Monoclinic Fe2NiO3 from first principles

The starting structure is that of Cu2CoO3 (Pmmn), with Co replaced by Ni, and Cu replaced by Fe.

VASP relaxed the atoms and the lattice in PBE+U, with PBE PAW potentials (O, Fe_pv, Ni_pv), a 520 eV cutoff, Gaussian smearing of 0.05 eV, U = 5.3 eV on Fe d, U = 6.2 eV on Ni d and 5×5×3 k-points along the computed cell's own vectors. r2SCAN was run once at that geometry, with no U, from the same starting spins. The spins are collinear and spin–orbit coupling is left out, so no moment has an orbital part. An atom's moment is the part within a sphere round it, so the atoms' moments needn't add up to the cell's. In a test, such moments on V to Ni lay typically 0.2 to 0.4 μB from measured ordered moments. In a test, a search of spin orders like the one below ended with antiparallel spins for three in four known antiferromagnets, and with parallel ones for seven in eight ferromagnets.

Computing times, on virtual CPUs of a shared server
Method | k-points | Work | Runs | Total CPU time
PBE+U (VASP) | 5×5×3 | 1 cell of 24 atoms, relaxed | 10 | 7.3 h
r2SCAN (VASP) | 5×5×3 | 1 cell of 24 atoms, fixed geometry | 1 | 2.8 h
A total includes any relaxation, mostly from another method's geometry, and further runs for band edges, spin states, other properties or references, whose cells and meshes can differ.

The relaxed crystal lies within 0.1 Å of the higher symmetry Immm. In a test of crystals so near a higher symmetry, about one in twenty had stopped over 1 meV per atom short of its minimum. The PBE+U formation energy is against the pure elements, each relaxed by the same method but with no U on Fe or Ni. It includes the fitted corrections of Wang et al. (2021) that the Materials Project uses: −0.687 eV for each O, −2.256 eV for each Fe and −2.541 eV for each Ni. In a test on known compounds, such values lay typically 0.05 eV per atom from measured enthalpies, and over 0.18 in one case of ten. It doesn't show whether the crystal is stable against other compounds.

The crystal is monoclinic (C2/m). Its 24-atom cell in POSCAR format:
Fe2NiO3
1.0
4.1824 0 3.0982
4.196 0 -3.1165
0 9.4128 0
O Fe Ni
12 8 4
Direct
0.125 0.875 0.1594
0.125 0.875 0.8406
0.625 0.875 0.3406
0.625 0.875 0.6594
0.625 0.875 0
0.125 0.875 0.5
0.625 0.375 0.1594
0.625 0.375 0.8406
0.125 0.375 0.3406
0.125 0.375 0.6594
0.125 0.375 0
0.625 0.375 0.5
0.375 0.625 0.6637
0.375 0.625 0.3363
0.375 0.125 0.8363
0.375 0.125 0.1637
0.875 0.125 0.6637
0.875 0.125 0.3363
0.875 0.625 0.8363
0.875 0.625 0.1637
0.375 0.125 0.5
0.375 0.625 0
0.875 0.625 0.5
0.875 0.125 0

Spin moments in μB, in the same order of atoms:
PBE+U: 0.00 0.00 0.00 0.00 0.00 0.00 0.00 0.00 0.00 0.00 0.00 0.00 3.70 3.70 3.70 3.70 −3.70 −3.70 −3.70 −3.70 1.75 1.75 −1.75 −1.75
r2SCAN: 0.00 0.00 0.00 0.00 0.00 0.00 0.00 0.00 0.00 0.00 0.00 0.00 3.57 3.57 3.57 3.57 −3.57 −3.57 −3.57 −3.57 1.58 1.58 −1.58 −1.58

Net spin moment of the 24-atom cell: PBE+U gives 0.00 μB, r2SCAN gives 0.00 μB
Formation energy: PBE+U gives −1.390 eV/atom
Volume: PBE+U gives 10.21 Å³ per atom

In PBE+U the state given has antiparallel spins that cancel, and a gap at the computed k-points. Its spins started with sizes of 5 μB on Fe and 3 μB on Ni. The cell was doubled to hold this order. The crystal was first relaxed from a start with parallel spins, and two other patterns of signs were then tried at that geometry. The lower lay 52 meV per atom of Fe or Ni below the first state, so it was relaxed in its turn and is the one given. The first had parallel spins, with a net moment of 40.00 μB for this cell. An order that wasn't tried may lie lower. The relaxation kept the symmetry of the atoms and their starting spins. Any distortions of under 0.02 Å were then averaged out. The crystal started in the space group Pmmn and ended in C2/m. That change may belong to this one state at 0 K, and need not be seen in a sample.